Relaxed structures: Ti3SiSe8

Biaxial strain was applied to Ti3SiSe8 in the (100) plane. Positive strain is tensile. Indices refer to the conventional cell of the ordered crystal (C2/m). The atoms and the rest of the lattice relaxed, so that the only stress is the imposed one.

Ti3SiSe8 (C2/m), -0.8% biaxial strain in the (100) plane, relaxed in PBEsol (Quantum ESPRESSO):
{"group": "C2/m", "cell": {"a": 11.139, "b": 7.073, "c": 6.214, "beta": 90.94}, "sites": [["Se", "4i", 0.1126, 0.5, 0.1435], ["Se", "4i", 0.1177, 0, 0.1492], ["Se", "8j", 0.1315, 0.248, 0.6436], ["Si", "2c", 0, 0, 0.5], ["Ti", "2d", 0, 0.5, 0.5], ["Ti", "4e", 0.25, 0.25, 0]]}

Ti3SiSe8 (C2/m), -1.6% biaxial strain in the (100) plane, relaxed in PBEsol (Quantum ESPRESSO):
{"group": "C2/m", "cell": {"a": 11.228, "b": 7.016, "c": 6.164, "beta": 90.9}, "sites": [["Se", "4i", 0.1125, 0.5, 0.1432], ["Se", "4i", 0.1173, 0, 0.1484], ["Se", "8j", 0.1318, 0.2479, 0.6427], ["Si", "2c", 0, 0, 0.5], ["Ti", "2d", 0, 0.5, 0.5], ["Ti", "4e", 0.25, 0.25, 0]]}

Ti3SiSe8 (C2/m), -2.4% biaxial strain in the (100) plane, relaxed in PBEsol (Quantum ESPRESSO):
{"group": "C2/m", "cell": {"a": 11.316, "b": 6.959, "c": 6.114, "beta": 90.87}, "sites": [["Se", "4i", 0.1124, 0.5, 0.1428], ["Se", "4i", 0.1168, 0, 0.1478], ["Se", "8j", 0.1321, 0.2478, 0.6418], ["Si", "2c", 0, 0, 0.5], ["Ti", "2d", 0, 0.5, 0.5], ["Ti", "4e", 0.25, 0.25, 0]]}

Ti3SiSe8 (C2/m), -2.4% biaxial strain in the (100) plane, other dimensions held, relaxed in PBEsol (Quantum ESPRESSO):
{"group": "C2/m", "cell": {"a": 11.056, "b": 6.959, "c": 6.114, "beta": 90.94}, "sites": [["Se", "4i", 0.1099, 0.5, 0.1416], ["Se", "4i", 0.1143, 0, 0.1464], ["Se", "8j", 0.1344, 0.2479, 0.6409], ["Si", "2c", 0, 0, 0.5], ["Ti", "2d", 0, 0.5, 0.5], ["Ti", "4e", 0.25, 0.25, 0]]}
